Monoclinic PbSi3Ge4 from first principles

PbSi3Ge4 was modelled from SnSi3Ge4 (Pm; itself made from Ge by substitution) by replacing Sn by Pb.

PBE: plane-wave DFT (VASP), gave the structure
PET-MAD-S 1.6: machine-learned potential, relaxed for itself

Computing times, on virtual CPUs of a shared server
Method | k-points | One run
PBE (VASP) | 6×9×6 | 4 min on 2 CPUs
r2SCAN (VASP) | 6×9×6 | 5.3 min on 1 CPU
HSE06 (VASP) | 3×5×3 | 2.2 min on 4 CPUs
PET-MAD-S 1.6 | n/a | under 1 s on 1 CPU
One run is the wall time to compute the 8-atom cell from scratch, at fixed geometry with those k-points, plus any analysis of its bands, orbitals and charges, which differs between methods.

The crystal is monoclinic (Pm). Its primitive cell in extended XYZ format, in Å:
8
Lattice="7.1215 0 -0.0042 0 4.0823 0 -2.3779 0 6.7385" pbc="T T T"
Si -1.149 2.041 6.039
Si 1.173 2.041 6.71
Si 2.33 0 5.914
Ge 4.75 0 6.703
Ge 0.133 0 2.425
Ge 2.372 0 3.399
Ge 3.443 2.041 2.436
Pb -1.204 2.041 3.42

At 0 K, PET-MAD-S 1.6 finds no imaginary vibration in a supercell of 16 atoms. In PBE it is unstable against its elements.

Method | Formation energy (eV/atom) | Volume per atom (Å³) | Bulk modulus (GPa)
PBE | 0.174 | 24.48 | n/a
PET-MAD-S 1.6 | 0.153 | 23.85 | 65

It has no band gap in PBE. The tight-binding model GFN1-xTB has no result, as it failed a test of convergence.